LiBa2Sr2Bi3O12 (Fmmm)

This crystal was derived from LiBa4Ta3O12 (Im-3m) by replacing Ta by Bi, then replacing 50% of the Ba by Sr in an ordered pattern.

We optimised the atoms and lattice with plane-wave HSE06 in VASP, keeping the symmetry. For comparison we relaxed it with r2SCAN (VASP).

Computing times, on virtual CPUs of a shared Intel Xeon server
Method | k-points | One run
HSE06 (VASP) | 2×2×2 | 7.7 min on 16 CPUs
r2SCAN (VASP) | 4×4×4 | 3.4 min on 6 CPUs
mBJ (VASP) | 4×4×4 | 13 min on 2 CPUs
TASK (VASP) | 4×4×4 | 8.1 min on 2 CPUs
r2SCAN0 (VASP) | 2×2×2 | 5.5 min on 16 CPUs
One run is the wall time to compute the 20-atom cell from scratch, at fixed geometry with those k-points, plus any analysis of its bands, orbitals and charges, which differs between methods. Semilocal runs correct the energies, forces and stresses of HSE06 (VASP) for a coarse k-mesh, and a single run's time leaves them out.

A machine-learned potential finds that this structure, once disturbed, distorts and gains at least 48 meV per atom. Spin-orbit coupling is left out of the properties listed below, though the crystal holds Bi. The HSE06 k-mesh is coarse, which can put its gap about 0.05 eV off.

{"space_group": "Fmmm (No. 69)", "abc_angstrom": [8.399, 11.832, 11.953], "angles": [90, 90, 90], "sites": [["Li", "4a", 0, 0, 0], ["O", "8f", 0.25, 0.25, 0.25], ["O", "16m", 0, 0.1236, 0.3737], ["O", "8g", 0.2622, 0, 0], ["O", "16m", 0, 0.1282, 0.1342], ["Sr", "8d", 0.25, 0, 0.25], ["Ba", "8e", 0.25, 0.25, 0], ["Bi", "4b", 0, 0, 0.5], ["Bi", "8c", 0, 0.25, 0.25]]}

At 0 K, the machine-learned potential MACE-MPA-0+D3(BJ) finds it unstable, with imaginary vibration at the zone centre (down to 167i cm⁻¹).

Property | HSE06 | r2SCAN
Band gap (eV) | 2.12 | 0.97
Formation energy (eV/atom) | −1.806 | −1.996
Volume per atom (Å³) | 14.85 | 14.97
Harmonic-mean electron mass (m_e) | 0.343 | 0.323

In HSE06 the valence edge is mainly O p; the conduction edge is mainly O p and Bi s. r2SCAN0 typically makes a semiconductor's gap 0.7 eV too wide. The hybrid r2SCAN0 in the program VASP disagrees on the band gap, giving 3.04 eV. mBJ in the program VASP disagrees on the harmonic-mean electron mass, giving 0.457 m_e.